Crystal record: Sm3Ni2Hg2 (Pnma)

The starting structure is that of Ce3Ru2In2 (Pnma), with Ce replaced by Sm, Ru replaced by Ni, and In replaced by Hg.

VASP relaxed the atoms and the lattice in PBE, with PBE PAW potentials (Ni_pv, Sm_3, Hg), a 520 eV cutoff, Gaussian smearing of 0.1 eV and 2×7×3 k-points along the computed cell's own vectors. The spins are collinear and spin–orbit coupling is left out, so no moment has an orbital part. An atom's moment is the part within a sphere round it, so the atoms' moments needn't add up to the cell's.

Computing times, on virtual CPUs of a shared Intel Xeon server
Method | k-points | Work | Runs | Total CPU time
PBE (VASP) | 2×7×3 | 1 cell of 28 atoms, relaxed | 6 | 14 h
A total includes any relaxation, mostly from another method's geometry, and further runs for band edges, spin states, other properties or references, whose cells and meshes can differ.

The atoms moved far, or the cell changed much in shape, as it relaxed. So its bonds may not be those of the starting structure. The 4f electrons of Sm are frozen in the core, as in Sm³⁺, so no computed moment includes theirs. By Hund's rules the free ion has 0.71 μB, from spin and orbit together, and a crystal's field can lower that. The PBE formation energy is against the pure elements, each relaxed by the same method, and has no fitted corrections. In a test on known compounds, such values lay typically 0.05 eV per atom from measured enthalpies, and over 0.18 in one case of ten. It doesn't show whether the crystal is stable against other compounds.

The crystal is orthorhombic (Pnma). Its 28-atom cell in POSCAR format:
Sm3Ni2Hg2
1.0
19.7764 0 0
0 4.0538 0
0 0 7.9983
Ni Sm Hg
8 12 8
Direct
0.2476 0.75 0.5697
0.7476 0.75 0.9303
0.2524 0.25 0.0697
0.5565 0.25 0.2197
0.4435 0.75 0.7803
0.9435 0.75 0.7197
0.0565 0.25 0.2803
0.7524 0.25 0.4303
0.2015 0.25 0.377
0.7985 0.75 0.623
0.2985 0.75 0.877
0.7015 0.25 0.123
0.9255 0.25 0.4526
0.0745 0.75 0.5474
0.5745 0.75 0.9526
0.4255 0.25 0.0474
0.8745 0.25 0.9432
0.1255 0.75 0.0568
0.6255 0.75 0.4432
0.3745 0.25 0.5568
0.8178 0.75 0.2341
0.3178 0.75 0.2659
0.6822 0.25 0.7341
0.0271 0.25 0.8442
0.9729 0.75 0.1558
0.4729 0.75 0.3442
0.5271 0.25 0.6558
0.1822 0.25 0.7659

Spin moments in μB, without the 4f electrons of Sm, in the same order of atoms:
PBE: 0.00 0.00 0.00 0.00 0.00 0.00 0.00 0.00 0.00 0.00 0.00 0.00 0.00 0.00 0.00 0.00 0.00 0.00 0.00 0.00 0.00 0.00 0.00 0.00 0.00 0.00 0.00 0.00

Property | Method and value
Net spin moment of the 28-atom cell, without the 4f electrons of Sm | PBE gives 0.00 μB
Formation energy | PBE gives −0.343 eV/atom
Volume | PBE gives 22.90 Å³ per atom

In PBE the state given has no atom with a moment of 0.1 μB or more, and no gap or one of under 0.1 eV. Its spins started with sizes of 1.5 μB on Ni. The crystal was first relaxed from a start with parallel spins, and two other patterns of signs were then tried at that geometry. Both ended with much the same moments as the first. An order that wasn't tried may lie lower. The relaxation kept the symmetry of the atoms and their starting spins. Any distortions of under 0.02 Å were then averaged out.